Crystal record: Sr3RuFeO6 (R-3c)

The starting structure is that of Sr3CoRuO6 (R-3c), with Co replaced by Fe.

Method
VASP relaxed the atoms and the lattice in PBE+U, with PBE PAW potentials (O, Fe_pv, Sr_sv, Ru_pv), a 520 eV cutoff, Gaussian smearing of 0.05 eV, U = 5.3 eV on Fe d and 4×4×4 k-points along the computed cell's own vectors. r2SCAN was run once at that geometry, with no U, from the same starting spins. The spins are collinear and spin–orbit coupling is left out, so no moment has an orbital part. An atom's moment is the part within a sphere round it, so the atoms' moments needn't add up to the cell's. In a test, such moments on V to Ni lay typically 0.2 to 0.4 μB from measured ordered moments. In a test, a search of spin orders like the one below ended with antiparallel spins for three in four known antiferromagnets, and with parallel ones for seven in eight ferromagnets.

Computing times, on virtual CPUs of a shared Intel Xeon server
Method | k-points | Work | Runs | Total CPU time
PBE+U (VASP) | 4×4×4 | 1 cell of 22 atoms, relaxed | 5 | 9.9 h
r2SCAN (VASP) | 4×4×4 | 1 cell of 22 atoms, fixed geometry | 1 | 44 min
A total includes any relaxation, mostly from another method's geometry, and further runs for band edges, spin states, other properties or references, whose cells and meshes can differ.

In a metal, r2SCAN tends to overstate moments. The PBE+U formation energy is against the pure elements, each relaxed by the same method but with no U on Fe. It includes the fitted corrections of Wang et al. (2021) that the Materials Project uses: −0.687 eV for each O and −2.256 eV for each Fe. In a test on known compounds, such values lay typically 0.05 eV per atom from measured enthalpies, and over 0.18 in one case of ten. It doesn't show whether the crystal is stable against other compounds.

Structure
The crystal is trigonal (R-3c). Its 22-atom cell in JSON:
{"lattice_angstrom": [[4.8935, 2.8253, 3.6836], [-4.8935, 2.8253, 3.6836], [0.0, -5.6506, 3.6836]], "species": ["O", "O", "O", "O", "O", "O", "O", "O", "O", "O", "O", "O", "Fe", "Fe", "Sr", "Sr", "Sr", "Sr", "Sr", "Sr", "Ru", "Ru"], "fractional": [[0.54, 0.2135, 0.4081], [0.2135, 0.4081, 0.54], [0.4081, 0.54, 0.2135], [0.04, 0.9081, 0.7135], [0.9081, 0.7135, 0.04], [0.7135, 0.04, 0.9081], [0.46, 0.7865, 0.5919], [0.7865, 0.5919, 0.46], [0.5919, 0.46, 0.7865], [0.96, 0.0919, 0.2865], [0.0919, 0.2865, 0.96], [0.2865, 0.96, 0.0919], [0.25, 0.25, 0.25], [0.75, 0.75, 0.75], [0.6141, 0.8859, 0.25], [0.8859, 0.25, 0.6141], [0.25, 0.6141, 0.8859], [0.1141, 0.75, 0.3859], [0.75, 0.3859, 0.1141], [0.3859, 0.1141, 0.75], [0.5, 0.5, 0.5], [0.0, 0.0, 0.0]]}

Spin moments in μB, in the same order of atoms:
PBE+U: 0.09 0.09 0.09 0.09 0.09 0.09 0.09 0.09 0.09 0.09 0.09 0.09 3.85 3.85 0.00 0.00 0.00 0.00 0.00 0.00 1.37 1.37
r2SCAN: 0.13 0.13 0.13 0.13 0.13 0.13 0.13 0.13 0.13 0.13 0.13 0.13 3.83 3.83 0.00 0.00 0.00 0.00 0.00 0.00 1.22 1.22

Results
Net spin moment of the 22-atom cell: PBE+U gives 12.00 μB, r2SCAN gives 12.00 μB
Formation energy: PBE+U gives −2.438 eV/atom
Volume: PBE+U gives 13.89 Å³ per atom

In PBE+U the state given has parallel spins, and no gap or one of under 0.1 eV. Its spins started with sizes of 5 μB on Fe and 2 μB on Ru. The crystal was first relaxed from a start with parallel spins, and two other patterns of signs were then tried at that geometry. The first state is the one given. The nearest other had parallel spins, with a net moment of 10.31 μB for this cell, and lay 58 meV per atom of Fe or Ru above it. An order that wasn't tried may lie lower. The relaxation kept the symmetry of the atoms and their starting spins. Any distortions of under 0.02 Å were then averaged out.